Relaxed structures: Mg6S3SeTe2

One point defect at a time was put into Mg6S3SeTe2: Mg vacancy (site 2 of 6); Mg vacancy (site 5 of 6); S-on-Te antisite (site 2 of 2). The perfect cell has 24 atoms. Its lattice was held, and the atoms relaxed.

A neutral Mg vacancy (site 2 of 6) in Mg6S3SeTe2 (Pmm2), 24-atom cell, spin-polarized, relaxed in PBEsol (VASP):
23
Lattice="-4.2492 -4.2477 0 4.2492 -4.2477 0 0 4.2477 17.5202" pbc="T T T"
Mg 0 -4.248 0.331
Mg 0 0 0.331
Se -0.02 -6.372 1.69
Se 0.02 -2.124 1.69
Mg -2.125 -2.124 3.104
S 2.125 -4.269 4.293
S -2.125 -4.227 4.293
Mg 0 -4.248 5.402
Mg 0 0 5.402
Te 0.004 -6.372 7.326
Te -0.004 -2.124 7.326
Mg -2.125 -2.124 9.092
Mg 2.125 -2.124 9.087
S -2.125 0.001 10.386
S 2.125 -0.001 10.386
Mg 0 -4.248 11.653
Mg 0 0 11.653
S -0.001 -2.124 12.921
S 0.001 2.124 12.921
Mg -2.125 -2.124 14.219
Mg 2.125 -2.124 14.209
Te -2.125 0.006 15.972
Te 2.125 -0.006 15.972

A neutral Mg vacancy (site 5 of 6) in Mg6S3SeTe2 (Pmm2), 24-atom cell, spin-polarized, relaxed in PBEsol (VASP):
23
Lattice="-4.2492 -4.2477 0 4.2492 -4.2477 0 0 4.2477 17.5202" pbc="T T T"
Mg 0 -4.248 0.139
Mg 0 0 0.127
Se 0 -6.374 1.607
Se 0 -2.121 1.607
Mg -2.125 -2.124 3.063
Mg 2.125 -2.124 3.063
S -2.123 -4.248 4.351
S 2.123 -4.248 4.351
Mg 0 0 5.648
Mg 0 -4.248 5.658
Te 0 -6.378 7.419
Te 0 -2.117 7.419
Mg -2.125 -2.124 9.351
Mg 2.125 -2.124 9.351
S -2.105 0 10.447
S 2.105 0 10.447
Mg 0 0 11.653
S 0 -2.108 12.854
S 0 2.108 12.854
Mg -2.125 -2.124 13.948
Mg 2.125 -2.124 13.948
Te -2.117 0 15.884
Te 2.117 0 15.884

A neutral S-on-Te antisite (site 2 of 2) in Mg6S3SeTe2 (Pmm2), 24-atom cell, relaxed in PBEsol (VASP):
24
Lattice="-4.2492 -4.2477 0 4.2492 -4.2477 0 0 4.2477 17.5202" pbc="T T T"
Se 0 -6.372 1.454
Se 0 -2.124 1.454
Mg -2.125 -2.16 2.94
Mg 2.125 -2.088 2.94
S 2.125 -4.248 4.233
S -2.125 -4.248 4.297
Mg 0.02 -4.248 5.601
Mg -0.02 0 5.601
Te 0 -6.372 7.366
Te 0 -2.124 7.366
Mg -2.125 -2.145 9.131
Mg 2.125 -2.102 9.131
S -2.125 0 10.427
S 2.125 0 10.5
Mg 0.04 -4.248 11.771
Mg -0.04 0 11.771
S 0 -2.124 13.076
S 0 2.124 13.076
Mg -2.125 -2.277 14.396
Mg 2.125 -1.971 14.396
Te -2.125 0 15.949
S 2.125 0 15.926
Mg 0.174 0 17.479
Mg 4.075 0 17.479
